Relaxed structures: Sc3FeSi3

In Sc3FeSi3, one Sc atom in 18 (10-fold site) was replaced by Ti, Hf or Ta. All runs used one cell of 42 atoms, in which the atoms and the lattice relaxed.

Sc3FeSi3 (C2/m), relaxed in r2SCAN:
{"group": "C2/m", "cell": {"a": 9.857, "b": 3.961, "c": 12.783, "beta": 110.85}, "sites": [["Fe", "4i", 0.247, 0.5, 0.4146], ["Sc", "4i", 0.0247, 0, 0.3798], ["Sc", "4i", 0.0997, 0, 0.9194], ["Sc", "4i", 0.2458, 0, 0.2287], ["Si", "4i", 0.05, 0.5, 0.2417], ["Si", "4i", 0.1179, 0.5, 0.0754], ["Si", "4i", 0.1387, 0.5, 0.5449]]}

Sc3FeSi3 (C2/m), relaxed in PBEsol:
{"group": "C2/m", "cell": {"a": 9.792, "b": 3.93, "c": 12.684, "beta": 110.72}, "sites": [["Fe", "4i", 0.2466, 0.5, 0.4141], ["Sc", "4i", 0.0232, 0, 0.3791], ["Sc", "4i", 0.0995, 0, 0.9194], ["Sc", "4i", 0.2459, 0, 0.2287], ["Si", "4i", 0.0492, 0.5, 0.2415], ["Si", "4i", 0.1184, 0.5, 0.075], ["Si", "4i", 0.1378, 0.5, 0.5451]]}

Sc3FeSi3 (C2/m), relaxed in HSE06:
{"group": "C2/m", "cell": {"a": 9.819, "b": 3.96, "c": 12.747, "beta": 110.92}, "sites": [["Fe", "4i", 0.2479, 0.5, 0.4155], ["Sc", "4i", 0.0268, 0, 0.3809], ["Sc", "4i", 0.0993, 0, 0.9192], ["Sc", "4i", 0.2472, 0, 0.2274], ["Si", "4i", 0.0521, 0.5, 0.2429], ["Si", "4i", 0.1192, 0.5, 0.0756], ["Si", "4i", 0.1409, 0.5, 0.5454]]}

Sc3FeSi3 (C2/m), relaxed in HISS:
{"group": "C2/m", "cell": {"a": 9.783, "b": 3.957, "c": 12.718, "beta": 110.91}, "sites": [["Fe", "4i", 0.2481, 0.5, 0.4159], ["Sc", "4i", 0.0291, 0, 0.3819], ["Sc", "4i", 0.0985, 0, 0.919], ["Sc", "4i", 0.248, 0, 0.2261], ["Si", "4i", 0.0538, 0.5, 0.2432], ["Si", "4i", 0.1197, 0.5, 0.0759], ["Si", "4i", 0.1409, 0.5, 0.5458]]}

Ti substituting for Sc (10-fold site) in Sc3FeSi3 (C2/m), 1 in 18, relaxed in r2SCAN:
42
Lattice="-4.9147 -5.9251 -0.0047 -4.9147 5.9251 -0.0047 4.5058 0 -11.907" pbc="T T T"
Si 0.394 -3.958 -11
Si 0.399 0 -11.021
Si 0.394 3.958 -11
Sc -1.765 -1.984 -10.944
Sc 3.15 0 -10.926
Sc -1.765 1.984 -10.944
Sc 0.973 -1.972 -9.183
Sc -3.936 0 -9.188
Sc 0.973 1.972 -9.183
Si -1.043 -3.996 -8.99
Si -1.009 0 -9.036
Si -1.043 3.996 -8.99
Sc -1.877 -1.967 -7.395
Sc -1.877 1.967 -7.395
Ti -6.75 0 -7.35
Fe -4.76 -1.961 -6.975
Fe 0.188 0 -6.987
Fe -4.76 1.961 -6.975
Si -3.792 -3.954 -6.512
Si -3.804 0 -6.502
Si -3.792 3.954 -6.512
Si -1.506 -3.954 -5.443
Si -1.477 0 -5.429
Si -1.506 3.954 -5.443
Fe -0.545 -1.981 -4.951
Fe -5.483 0 -4.977
Fe -0.545 1.981 -4.951
Sc -3.441 -1.971 -4.532
Sc 1.481 0 -4.533
Sc -3.441 1.971 -4.532
Si -4.315 -3.952 -2.885
Si -4.322 0 -2.888
Si -4.315 3.952 -2.885
Sc -6.304 -1.978 -2.736
Sc -1.389 0 -2.727
Sc -6.304 1.978 -2.736
Sc -3.581 -1.981 -0.957
Sc -8.494 0 -0.966
Sc -3.581 1.981 -0.957
Si -5.742 -3.954 -0.902
Si -5.742 0 -0.901
Si -5.742 3.954 -0.902

Ti substituting for Sc (10-fold site) in Sc3FeSi3 (C2/m), 1 in 18, relaxed in PBEsol:
42
Lattice="-4.8841 -5.876 -0.0118 -4.8841 5.876 -0.0118 4.4603 0 -11.8195" pbc="T T T"
Si 0.38 -3.926 -10.929
Sc -1.77 -1.968 -10.871
Si 0.386 0 -10.95
Sc 3.114 0 -10.85
Sc -1.77 1.968 -10.871
Si 0.38 3.926 -10.929
Sc 0.951 -1.955 -9.118
Sc -3.928 0 -9.128
Sc 0.951 1.955 -9.118
Si -1.026 0 -8.978
Si -1.058 -3.965 -8.932
Si -1.058 3.965 -8.932
Sc -1.887 -1.953 -7.355
Sc -1.887 1.953 -7.355
Ti -6.745 0 -7.32
Fe -4.739 -1.946 -6.942
Fe 0.178 0 -6.949
Fe -4.739 1.946 -6.942
Si -3.767 -3.921 -6.477
Si -3.777 0 -6.464
Si -3.767 3.921 -6.477
Si -1.512 -3.923 -5.406
Si -1.483 0 -5.393
Si -1.512 3.923 -5.406
Fe -0.545 -1.966 -4.912
Fe -5.449 0 -4.941
Fe -0.545 1.966 -4.912
Sc -3.412 -1.955 -4.497
Sc 1.473 0 -4.492
Sc -3.412 1.955 -4.497
Si -4.285 -3.919 -2.869
Si -4.292 0 -2.873
Si -4.285 3.919 -2.869
Sc -6.267 -1.96 -2.729
Sc -1.384 0 -2.712
Sc -6.267 1.96 -2.729
Sc -3.562 -1.965 -0.956
Sc -8.444 0 -0.973
Sc -3.562 1.965 -0.956
Si -5.715 -3.921 -0.899
Si -5.715 0 -0.899
Si -5.715 3.921 -0.899

Ti substituting for Sc (10-fold site) in Sc3FeSi3 (C2/m), 1 in 18, relaxed in HSE06:
42
Lattice="-4.8925 -5.9258 -0.0013 -4.8925 5.9258 -0.0013 4.4935 0 -11.866" pbc="T T T"
Si 0.412 -3.959 -10.959
Si 0.416 0 -10.98
Si 0.412 3.959 -10.959
Sc -1.745 -1.983 -10.901
Sc 3.149 0 -10.878
Sc -1.745 1.983 -10.901
Sc 0.991 -1.976 -9.161
Sc -3.895 0 -9.166
Sc 0.991 1.976 -9.161
Si -0.982 0 -8.989
Si -1.02 -3.999 -8.938
Si -1.02 3.999 -8.938
Sc -1.85 -1.964 -7.355
Sc -1.85 1.964 -7.355
Ti -6.704 0 -7.307
Fe -4.725 -1.959 -6.935
Fe 0.198 0 -6.948
Fe -4.725 1.959 -6.935
Si -3.788 -3.955 -6.491
Si -3.8 0 -6.483
Si -3.788 3.955 -6.491
Si -1.478 -3.953 -5.42
Si -1.448 0 -5.402
Si -1.478 3.953 -5.42
Fe -5.466 0 -4.969
Fe -0.545 -1.982 -4.943
Fe -0.545 1.982 -4.943
Sc -3.439 -1.97 -4.526
Sc 1.467 0 -4.528
Sc -3.439 1.97 -4.526
Si -4.307 -3.954 -2.885
Si -4.316 0 -2.885
Si -4.307 3.954 -2.885
Sc -6.29 -1.98 -2.71
Sc -1.397 0 -2.704
Sc -6.29 1.98 -2.71
Sc -3.568 -1.982 -0.952
Sc -8.459 0 -0.963
Sc -3.568 1.982 -0.952
Si -5.728 -3.955 -0.896
Si -5.726 0 -0.895
Si -5.728 3.955 -0.896

Ti substituting for Sc (10-fold site) in Sc3FeSi3 (C2/m), 1 in 18, relaxed in HISS:
42
Lattice="-4.8723 -5.9193 -0.0007 -4.8723 5.9193 -0.0007 4.4763 0 -11.8449" pbc="T T T"
Si 0.417 0 -10.954
Si 0.417 -3.954 -10.935
Sc -1.729 -1.979 -10.883
Sc 3.145 0 -10.854
Sc -1.729 1.979 -10.883
Si 0.417 3.954 -10.935
Sc 1 -1.975 -9.162
Sc -3.861 0 -9.168
Sc 1 1.975 -9.162
Si -0.959 0 -8.968
Si -0.999 -3.991 -8.923
Si -0.999 3.991 -8.923
Sc -1.817 -1.961 -7.327
Ti -6.62 0 -7.271
Sc -1.817 1.961 -7.327
Fe -4.715 -1.954 -6.917
Fe 0.187 0 -6.926
Fe -4.715 1.954 -6.917
Si -3.773 -3.951 -6.487
Si -3.783 0 -6.476
Si -3.773 3.951 -6.487
Si -1.477 -3.943 -5.397
Si -1.45 0 -5.386
Si -1.477 3.943 -5.397
Fe -5.453 0 -4.969
Fe -0.544 -1.976 -4.937
Fe -0.544 1.976 -4.937
Sc -3.445 -1.97 -4.531
Sc 1.444 0 -4.535
Sc -3.445 1.97 -4.531
Si -4.303 -3.951 -2.883
Si -4.311 0 -2.886
Si -4.303 3.951 -2.883
Sc -6.277 -1.976 -2.685
Sc -1.404 0 -2.686
Sc -6.277 1.976 -2.685
Sc -3.559 -1.98 -0.95
Sc -8.429 0 -0.962
Sc -3.559 1.98 -0.95
Si -5.706 -3.951 -0.898
Si -5.702 0 -0.899
Si -5.706 3.951 -0.898

Hf substituting for Sc (10-fold site) in Sc3FeSi3 (C2/m), 1 in 18, relaxed in r2SCAN:
42
Lattice="-4.9223 -5.9418 0 -4.9223 5.9418 0 4.5239 0 -11.9328" pbc="T T T"
Si 0.421 -3.966 -11.034
Sc -1.748 -1.981 -10.97
Si 0.417 0 -11.036
Sc 3.174 0 -10.953
Sc -1.748 1.981 -10.97
Si 0.421 3.966 -11.034
Sc 0.985 -1.981 -9.207
Sc -3.928 0 -9.211
Sc 0.985 1.981 -9.207
Si -1.012 -3.967 -9.041
Si -1.003 0 -9.045
Si -1.012 3.967 -9.041
Sc -1.877 -1.982 -7.402
Hf -6.792 0 -7.395
Sc -1.877 1.982 -7.402
Fe -4.767 -1.973 -6.982
Fe 0.189 0 -6.991
Fe -4.767 1.973 -6.982
Si -3.808 -3.957 -6.51
Si -3.812 0 -6.51
Si -3.808 3.957 -6.51
Si -1.5 -3.956 -5.428
Si -1.485 0 -5.435
Si -1.5 3.956 -5.428
Fe -0.549 -1.981 -4.955
Fe -5.483 0 -4.962
Fe -0.549 1.981 -4.955
Sc -3.448 -1.975 -4.533
Sc 1.478 0 -4.527
Sc -3.448 1.975 -4.533
Si -4.32 -3.961 -2.884
Si -4.323 0 -2.884
Si -4.32 3.961 -2.884
Sc -6.31 -1.983 -2.724
Sc -1.386 0 -2.729
Sc -6.31 1.983 -2.724
Sc -3.582 -1.983 -0.957
Sc -8.504 0 -0.962
Sc -3.582 1.983 -0.957
Si -5.747 -3.963 -0.898
Si -5.745 0 -0.898
Si -5.747 3.963 -0.898

Hf substituting for Sc (10-fold site) in Sc3FeSi3 (C2/m), 1 in 18, relaxed in PBEsol:
42
Lattice="-4.8912 -5.894 -0.0053 -4.8912 5.894 -0.0053 4.4826 0 -11.8475" pbc="T T T"
Si 0.414 -3.933 -10.964
Si 0.411 0 -10.965
Si 0.414 3.933 -10.964
Sc -1.746 -1.965 -10.898
Sc 3.144 0 -10.878
Sc -1.746 1.965 -10.898
Sc -3.913 0 -9.152
Sc 0.969 -1.964 -9.142
Sc 0.969 1.964 -9.142
Si -1.02 -3.933 -8.986
Si -1.014 0 -8.987
Si -1.02 3.933 -8.986
Sc -1.885 -1.966 -7.362
Hf -6.768 0 -7.362
Sc -1.885 1.966 -7.362
Fe -4.748 -1.959 -6.947
Fe 0.175 0 -6.95
Fe -4.748 1.959 -6.947
Si -3.785 -3.925 -6.472
Si -3.787 0 -6.472
Si -3.785 3.925 -6.472
Si -1.506 -3.924 -5.389
Si -1.493 0 -5.398
Si -1.506 3.924 -5.389
Fe -0.55 -1.964 -4.914
Fe -5.451 0 -4.926
Fe -0.55 1.964 -4.914
Sc -3.42 -1.96 -4.497
Sc 1.473 0 -4.486
Sc -3.42 1.96 -4.497
Si -4.289 -3.928 -2.867
Si -4.292 0 -2.868
Si -4.289 3.928 -2.867
Sc -6.273 -1.966 -2.713
Sc -1.38 0 -2.713
Sc -6.273 1.966 -2.713
Sc -3.561 -1.966 -0.955
Sc -8.452 0 -0.965
Sc -3.561 1.966 -0.955
Si -5.718 -3.931 -0.893
Si -5.715 0 -0.894
Si -5.718 3.931 -0.893

Hf substituting for Sc (10-fold site) in Sc3FeSi3 (C2/m), 1 in 18, relaxed in HSE06:
42
Lattice="-4.9017 -5.9447 0.0032 -4.9017 5.9447 0.0032 4.5129 0 -11.8932" pbc="T T T"
Si 0.439 -3.969 -10.995
Si 0.435 0 -10.995
Si 0.439 3.969 -10.995
Sc -1.728 -1.981 -10.926
Sc 3.172 0 -10.911
Sc -1.728 1.981 -10.926
Sc 1.001 -1.987 -9.188
Sc -3.891 0 -9.187
Sc 1.001 1.987 -9.188
Si -0.988 -3.968 -8.994
Si -0.979 0 -8.998
Si -0.988 3.968 -8.994
Sc -1.853 -1.981 -7.362
Hf -6.762 0 -7.358
Sc -1.853 1.981 -7.362
Fe 0.208 0 -6.954
Fe -4.733 -1.974 -6.943
Fe -4.733 1.974 -6.943
Si -3.807 -3.957 -6.488
Si -3.807 0 -6.491
Si -3.807 3.957 -6.488
Si -1.471 -3.958 -5.404
Si -1.455 0 -5.41
Si -1.471 3.958 -5.404
Fe -5.46 0 -4.952
Fe -0.551 -1.982 -4.947
Fe -0.551 1.982 -4.947
Sc -3.445 -1.976 -4.526
Sc 1.461 0 -4.521
Sc -3.445 1.976 -4.526
Si -4.315 -3.963 -2.885
Si -4.317 0 -2.882
Si -4.315 3.963 -2.885
Sc -6.298 -1.984 -2.698
Sc -1.395 0 -2.706
Sc -6.298 1.984 -2.698
Sc -3.57 -1.984 -0.954
Sc -8.472 0 -0.96
Sc -3.57 1.984 -0.954
Si -5.735 -3.965 -0.893
Si -5.731 0 -0.892
Si -5.735 3.965 -0.893

Hf substituting for Sc (10-fold site) in Sc3FeSi3 (C2/m), 1 in 18, relaxed in HISS:
42
Lattice="-4.8815 -5.9392 0.0038 -4.8815 5.9392 0.0038 4.4957 0 -11.8696" pbc="T T T"
Si 0.441 -3.965 -10.968
Si 0.436 0 -10.968
Si 0.441 3.965 -10.968
Sc -1.713 -1.978 -10.904
Sc 3.166 0 -10.887
Sc -1.713 1.978 -10.904
Sc 1.011 -1.987 -9.185
Sc -3.861 0 -9.183
Sc 1.011 1.987 -9.185
Si -0.969 -3.966 -8.971
Si -0.96 0 -8.977
Si -0.969 3.966 -8.971
Sc -1.824 -1.979 -7.334
Hf -6.719 0 -7.331
Sc -1.824 1.979 -7.334
Fe -4.714 -1.971 -6.924
Fe 0.209 0 -6.934
Fe -4.714 1.971 -6.924
Si -3.788 -3.952 -6.481
Si -3.787 0 -6.483
Si -3.788 3.952 -6.481
Si -1.466 -3.954 -5.386
Si -1.451 0 -5.393
Si -1.466 3.954 -5.386
Fe -0.548 -1.98 -4.942
Fe -5.439 0 -4.948
Fe -0.548 1.98 -4.942
Sc -3.449 -1.975 -4.529
Sc 1.438 0 -4.523
Sc -3.449 1.975 -4.529
Si -4.31 -3.96 -2.882
Si -4.313 0 -2.88
Si -4.31 3.96 -2.882
Sc -6.284 -1.983 -2.676
Sc -1.402 0 -2.685
Sc -6.284 1.983 -2.676
Sc -3.562 -1.983 -0.952
Sc -8.444 0 -0.96
Sc -3.562 1.983 -0.952
Si -5.714 -3.962 -0.894
Si -5.708 0 -0.895
Si -5.714 3.962 -0.894

Ta substituting for Sc (10-fold site) in Sc3FeSi3 (C2/m), 1 in 18, relaxed in r2SCAN:
42
Lattice="-4.9117 -5.9262 -0.0076 -4.9117 5.9262 -0.0076 4.4959 0 -11.8951" pbc="T T T"
Si 0.389 -3.965 -10.993
Si 0.387 0 -11.014
Si 0.389 3.965 -10.993
Sc -1.773 -1.985 -10.933
Sc 3.136 0 -10.909
Sc -1.773 1.985 -10.933
Sc 0.967 -1.971 -9.18
Sc -3.943 0 -9.18
Sc 0.967 1.971 -9.18
Si -1.057 -3.997 -8.977
Si -1.02 0 -9.025
Si -1.057 3.997 -8.977
Sc -1.882 -1.97 -7.39
Ta -6.812 0 -7.366
Sc -1.882 1.97 -7.39
Fe -4.751 -1.956 -6.971
Fe 0.216 0 -6.985
Fe -4.751 1.956 -6.971
Si -3.782 -3.946 -6.516
Si -3.788 0 -6.502
Si -3.782 3.946 -6.516
Si -1.504 -3.953 -5.441
Si -1.469 0 -5.424
Si -1.504 3.953 -5.441
Fe -0.536 -1.983 -4.955
Fe -5.481 0 -4.986
Fe -0.536 1.983 -4.955
Sc -3.44 -1.966 -4.529
Sc 1.47 0 -4.521
Sc -3.44 1.966 -4.529
Si -4.314 -3.951 -2.884
Si -4.325 0 -2.886
Si -4.314 3.951 -2.884
Sc -6.302 -1.979 -2.736
Sc -1.39 0 -2.721
Sc -6.302 1.979 -2.736
Sc -3.583 -1.984 -0.953
Sc -8.496 0 -0.972
Sc -3.583 1.984 -0.953
Si -5.742 -3.954 -0.904
Si -5.744 0 -0.902
Si -5.742 3.954 -0.904

Ta substituting for Sc (10-fold site) in Sc3FeSi3 (C2/m), 1 in 18, relaxed in PBEsol:
42
Lattice="-4.8823 -5.8772 -0.0126 -4.8823 5.8772 -0.0126 4.4567 0 -11.8138" pbc="T T T"
Si 0.382 -3.931 -10.927
Sc -1.772 -1.967 -10.865
Si 0.381 0 -10.946
Sc -1.772 1.967 -10.865
Si 0.382 3.931 -10.927
Sc 3.108 0 -10.838
Sc 0.95 -1.954 -9.119
Sc -3.928 0 -9.124
Sc 0.95 1.954 -9.119
Si -1.032 0 -8.969
Si -1.064 -3.961 -8.929
Si -1.064 3.961 -8.929
Sc -1.888 -1.956 -7.351
Sc -1.888 1.956 -7.351
Ta -6.783 0 -7.332
Fe -4.736 -1.941 -6.938
Fe 0.199 0 -6.948
Fe -4.736 1.941 -6.938
Si -3.761 -3.914 -6.481
Si -3.762 0 -6.465
Si -3.761 3.914 -6.481
Si -1.511 -3.92 -5.4
Si -1.477 0 -5.388
Si -1.511 3.92 -5.4
Fe -5.448 0 -4.951
Fe -0.536 -1.966 -4.914
Fe -0.536 1.966 -4.914
Sc -3.412 -1.95 -4.494
Sc 1.464 0 -4.483
Sc -3.412 1.95 -4.494
Si -4.284 -3.918 -2.867
Si -4.295 0 -2.872
Si -4.284 3.918 -2.867
Sc -6.266 -1.962 -2.726
Sc -1.385 0 -2.707
Sc -6.266 1.962 -2.726
Sc -3.563 -1.967 -0.952
Sc -8.446 0 -0.975
Sc -3.563 1.967 -0.952
Si -5.714 -3.921 -0.898
Si -5.716 0 -0.898
Si -5.714 3.921 -0.898

Ta substituting for Sc (10-fold site) in Sc3FeSi3 (C2/m), 1 in 18, relaxed in HSE06:
42
Lattice="-4.8914 -5.9323 -0.007 -4.8914 5.9323 -0.007 4.4786 0 -11.8442" pbc="T T T"
Si 0.398 0 -10.967
Si 0.398 -3.971 -10.947
Sc -1.761 -1.987 -10.879
Sc 3.126 0 -10.857
Sc -1.761 1.987 -10.879
Si 0.398 3.971 -10.947
Sc 0.975 -1.982 -9.15
Sc -3.921 0 -9.147
Sc 0.975 1.982 -9.15
Si -1.01 0 -8.975
Si -1.044 -4.006 -8.914
Si -1.044 4.006 -8.914
Sc -1.869 -1.971 -7.349
Ta -6.833 0 -7.331
Sc -1.869 1.971 -7.349
Fe -4.701 -1.958 -6.932
Fe 0.252 0 -6.943
Fe -4.701 1.958 -6.932
Si -3.775 -3.943 -6.491
Si -3.781 0 -6.483
Si -3.775 3.943 -6.491
Si -1.465 -3.961 -5.425
Si -1.44 0 -5.397
Si -1.465 3.961 -5.425
Fe -5.459 0 -4.974
Fe -0.534 -1.985 -4.948
Fe -0.534 1.985 -4.948
Sc -3.44 -1.966 -4.517
Sc 1.455 0 -4.503
Sc -3.44 1.966 -4.517
Si -4.31 -3.955 -2.883
Si -4.323 0 -2.879
Si -4.31 3.955 -2.883
Sc -6.291 -1.983 -2.714
Sc -1.4 0 -2.696
Sc -6.291 1.983 -2.714
Sc -8.469 0 -0.975
Si -5.732 -3.956 -0.901
Sc -3.573 -1.987 -0.95
Si -5.735 0 -0.896
Sc -3.573 1.987 -0.95
Si -5.732 3.956 -0.901

Ta substituting for Sc (10-fold site) in Sc3FeSi3 (C2/m), 1 in 18, relaxed in HISS:
42
Lattice="-4.8705 -5.9267 -0.006 -4.8705 5.9267 -0.006 4.4619 0 -11.8134" pbc="T T T"
Si 0.397 -3.968 -10.913
Si 0.397 0 -10.933
Si 0.397 3.968 -10.913
Sc -1.748 -1.985 -10.85
Sc 3.116 0 -10.828
Sc -1.748 1.985 -10.85
Sc 0.98 -1.983 -9.133
Sc -3.898 0 -9.127
Sc 0.98 1.983 -9.133
Si -1.001 0 -8.952
Si -1.031 -4.004 -8.882
Si -1.031 4.004 -8.882
Sc -1.848 -1.97 -7.317
Ta -6.81 0 -7.299
Sc -1.848 1.97 -7.317
Fe -4.673 -1.957 -6.911
Fe 0.266 0 -6.921
Fe -4.673 1.957 -6.911
Si -3.755 -3.936 -6.478
Si -3.765 0 -6.473
Si -3.755 3.936 -6.478
Si -1.452 -3.959 -5.409
Si -1.432 0 -5.378
Si -1.452 3.959 -5.409
Fe -5.435 0 -4.962
Fe -0.529 -1.983 -4.94
Fe -0.529 1.983 -4.94
Sc -3.44 -1.964 -4.515
Sc 1.443 0 -4.498
Sc -3.44 1.964 -4.515
Si -4.301 -3.952 -2.878
Si -4.312 0 -2.872
Si -4.301 3.952 -2.878
Sc -6.272 -1.981 -2.695
Sc -1.403 0 -2.678
Sc -6.272 1.981 -2.695
Sc -8.437 0 -0.975
Si -5.708 -3.953 -0.9
Sc -3.562 -1.986 -0.946
Si -5.709 0 -0.898
Sc -3.562 1.986 -0.946
Si -5.708 3.953 -0.9
